Relaxed structures: Zn4S3Te

In Zn4S3Te, every Zn atom was replaced by Cd or Hg. Each began in the structure of Zn4S3Te, and the atoms and the lattice relaxed within its symmetry.

Zn4S3Te (P3m1), relaxed in r2SCAN:
{"group": "P3m1", "cell": {"a": 3.939, "c": 12.91}, "sites": [["S", "1a", 0, 0, 0.1745], ["S", "1a", 0, 0, 0.7011], ["S", "1c", "2/3", "1/3", 0.9382], ["Te", "1b", "1/3", "2/3", 0.4343], ["Zn", "1a", 0, 0, 0.5221], ["Zn", "1a", 0, 0, 0.9933], ["Zn", "1b", "1/3", "2/3", 0.2299], ["Zn", "1c", "2/3", "1/3", 0.7566]]}

Cd4S3Te (P3m1), relaxed in r2SCAN:
{"group": "P3m1", "cell": {"a": 4.274, "c": 13.978}, "sites": [["Cd", "1a", 0, 0, 0.521], ["Cd", "1a", 0, 0, 0.9926], ["Cd", "1b", "1/3", "2/3", 0.2305], ["Cd", "1c", "2/3", "1/3", 0.7564], ["S", "1a", 0, 0, 0.1753], ["S", "1a", 0, 0, 0.7022], ["S", "1c", "2/3", "1/3", 0.9389], ["Te", "1b", "1/3", "2/3", 0.4331]]}

Hg4S3Te (P3m1), relaxed in r2SCAN:
{"group": "P3m1", "cell": {"a": 4.302, "c": 14.11}, "sites": [["Hg", "1a", 0, 0, 0.521], ["Hg", "1a", 0, 0, 0.9932], ["Hg", "1b", "1/3", "2/3", 0.232], ["Hg", "1c", "2/3", "1/3", 0.7559], ["S", "1a", 0, 0, 0.1758], ["S", "1a", 0, 0, 0.7005], ["S", "1c", "2/3", "1/3", 0.9385], ["Te", "1b", "1/3", "2/3", 0.4331]]}
